Crystal record: KPS2 (P-3m1)

KPS2 was built from KBiS2 (P-3m1) by replacing Bi by P.

Method
HSE06: hybrid DFT (VASP), gave the structure
r2SCAN: meta-GGA DFT (VASP), relaxed for itself
RPA@r2SCAN: random-phase approximation (VASP), at the HSE06 geometry

Computing times, on virtual CPUs of a shared Intel Xeon server
Method | k-points | One run
HSE06 (VASP) | 4×4×2 | not given
r2SCAN (VASP) | 9×9×4 | not given
SCAN (GPAW) | 9×9×4 | 2.2 min on 2 CPUs
M11-L (VASP) | 9×9×4 | not given
revPBE0 (VASP) | 5×5×2 | not given
RPA@r2SCAN (VASP) | n/a | not given
HSE06+BSE (VASP) | 10×10×5 | not given
One run is the wall time to compute the 4-atom cell from scratch, at fixed geometry with those k-points, plus any analysis of its bands, orbitals and charges, which differs between methods. Semilocal runs correct the energies, forces and stresses of HSE06 (VASP) for a coarse k-mesh, and a single run's time leaves them out. The time of a method with +BSE in its name includes its semilocal bands and screening, but not the run whose gap it borrows. The RPA's time for a cell covers about twenty starts of its program, on the primitive cell and several k-meshes, which count as one run.

A machine-learned potential finds that this structure, once disturbed, distorts and gains at least 252 meV per atom. The formation energy's elemental references include orthorhombic P and the S8 molecule. The RPA's numerical error is about 5 meV per atom in a crystal with a clear gap and 15 in one without, or at times three times that, so it doesn't resolve smaller differences. Optical values are for the mean permittivity over polarisations, from direct transitions, broadened by 0.1 eV or more, and lack excitons, local fields and phonons. They have a k-mesh of their own (18×18×8), which can leave them a few per cent off. For HSE06 they come from its own bands, often on a coarser mesh. The onset of absorption is not the band gap. In tests on known crystals, it was typically 23% too low in PBEsol and 8% too low in r2SCAN, but 9% too high with the hybrid HSE06. In tests on transparent crystals, the index at 589 nm was typically 11% too high in PBEsol and 6% too high in r2SCAN, and 3 or 4% off with the hybrid HSE06. The HSE06 k-mesh is coarse, which can put its gap about 0.05 eV off.

Properties
Band gap (eV): HSE06 gives 0.94, r2SCAN gives 0.61
Formation energy (eV/atom): HSE06 gives −0.304, r2SCAN gives −0.428, RPA@r2SCAN gives −0.467
Volume per atom (Å³): HSE06 gives 21.10, r2SCAN gives 21.41
Onset of strong absorption (10 per μm), in eV: HSE06 gives 2.10, r2SCAN gives 1.74
Reflectance at 589 nm (%): HSE06 gives 38.6, r2SCAN gives 42.6

In HSE06 the gap is indirect; the conduction edge is mainly P p and S s. revPBE0 typically makes a semiconductor's gap 0.6 eV too wide. The hybrid revPBE0 in the program VASP disagrees on the band gap, giving 1.64 eV. Local-orbital PBEsol in the program PySCF disagrees on the band gap, giving 0.30 eV.

Stability
At 0 K, PBEsol in the program VASP finds it unstable, with imaginary vibration at the zone centre (down to 116i cm⁻¹).

Structure
The crystal is trigonal, P-3m1 (No. 164), with a = 3.659 Å, c = 7.281 Å. Its sites are S 2d (1/3, 2/3, 0.320); K 1a (0, 0, 0); P 1b (0, 0, 1/2).